Relaxed structures: ZrTiN2

The amount of O in ZrTiN2 was varied, by putting it in place of one N atom (next to 4 Ti and 2 Zr) in cells of 32, 16 and 8 atoms. In each cell the atoms and the lattice relaxed.

O substituting for N (next to 4 Ti and 2 Zr) in ZrTiN2 (P4/mmm), 6.25% O, relaxed in PBE (VASP):
{"group": "I4/mmm", "cell": {"a": 8.934, "c": 8.876}, "sites": [["N", "2a", 0, 0, 0], ["N", "4c", 0, 0.5, 0], ["N", "8h", 0.2478, 0.2478, 0.5], ["N", "16n", 0, 0.2487, 0.253], ["O", "2b", 0, 0, 0.5], ["Ti", "8i", 0, 0.2484, 0], ["Ti", "8j", 0, 0.2701, 0.5], ["Zr", "4d", 0, 0.5, 0.25], ["Zr", "4e", 0, 0, 0.2452], ["Zr", "8f", 0.25, 0.25, 0.25]]}

O substituting for N (next to 4 Ti and 2 Zr) in ZrTiN2 (P4/mmm), 12.5% O, relaxed in PBE (VASP):
{"group": "I4/mmm", "cell": {"a": 6.332, "c": 8.865}, "sites": [["N", "2b", 0, 0, 0.5], ["N", "4c", 0, 0.5, 0], ["N", "8f", 0.25, 0.25, 0.25], ["O", "2a", 0, 0, 0], ["Ti", "8h", 0.2318, 0.2318, 0.5], ["Zr", "4d", 0, 0.5, 0.25], ["Zr", "4e", 0, 0, 0.2525]]}

O substituting for N (next to 4 Ti and 2 Zr) in ZrTiN2 (P4/mmm), 25% O, relaxed in PBE (VASP):
8
Lattice="-3.1629 3.1629 0 -3.1629 -3.1629 0 3.1629 0 4.4306" pbc="T T T"
N -1.581 -1.581 0
N -1.581 1.581 0
Zr -3.163 0 0.064
Ti -1.581 -1.581 2.215
N -3.163 0 2.215
O 0 0 2.215
Ti -1.581 1.581 2.215
Zr -3.163 0 4.367
